Crystal record: Cs2MnAs2 (Cmcm)

The starting structure is that of K2PdAs2 (Cmcm), with Pd replaced by Mn, and K replaced by Cs.

Method
VASP relaxed the atoms and the lattice in PBE, with PBE PAW potentials (Mn_pv, As, Cs_sv), a 520 eV cutoff, Gaussian smearing of 0.1 eV and 4×4×5 k-points along the computed cell's own vectors. The spins are collinear and spin–orbit coupling is left out, so no moment has an orbital part. An atom's moment is the part within a sphere round it, so the atoms' moments needn't add up to the cell's. In a test, such moments on V to Ni lay typically 0.2 to 0.4 μB from measured ordered moments. In a test, a search of spin orders like the one below ended with antiparallel spins for three in four known antiferromagnets, and with parallel ones for seven in eight ferromagnets.

Computing times, on virtual CPUs of a shared server
Method | k-points | Work | Runs | Total CPU time
PBE (VASP) | 4×4×5 | 1 cell of 10 atoms, relaxed | 7 | 5.6 h
A total includes any relaxation, mostly from another method's geometry, and further runs for band edges, spin states, other properties or references, whose cells and meshes can differ.

The PBE formation energy is against the pure elements, each relaxed by the same method, and has no fitted corrections. In a test on known compounds, such values lay typically 0.05 eV per atom from measured enthalpies, and over 0.18 in one case of ten. It doesn't show whether the crystal is stable against other compounds.

Structure
The crystal is orthorhombic (Cmcm). Its 10-atom cell in JSON:
{"lattice_angstrom": [[3.6758, -8.2031, 0.0], [3.6758, 8.2031, 0.0], [0.0, 0.0, 5.8432]], "species": ["Mn", "Mn", "As", "As", "As", "As", "Cs", "Cs", "Cs", "Cs"], "fractional": [[0.0, 0.0, 0.0], [0.0, 0.0, 0.5], [0.9207, 0.7301, 0.25], [0.0793, 0.2699, 0.75], [0.7301, 0.9207, 0.75], [0.2699, 0.0793, 0.25], [0.5844, 0.4156, 0.75], [0.4156, 0.5844, 0.25], [0.2194, 0.7806, 0.75], [0.7806, 0.2194, 0.25]]}

Spin moments in μB, in the same order of atoms:
PBE: 3.25 3.25 −0.04 −0.04 −0.04 −0.04 0.00 0.00 0.00 0.00

Results
Net spin moment of the 10-atom cell: PBE gives 6.75 μB
Formation energy: PBE gives −0.321 eV/atom
Volume: PBE gives 35.24 Å³ per atom

In PBE the state given has parallel spins, and no gap or one of under 0.1 eV. Its spins started with sizes of 4 μB on Mn. The crystal was first relaxed from a start with parallel spins, and two other patterns of signs were then tried at that geometry. The first state is the one given. The nearest other had antiparallel spins that cancel, and lay within 1 meV per atom of Mn of it, above or below. So small a difference leaves the true order open. The relaxation kept the symmetry of the atoms and their starting spins. Any distortions of under 0.02 Å were then averaged out.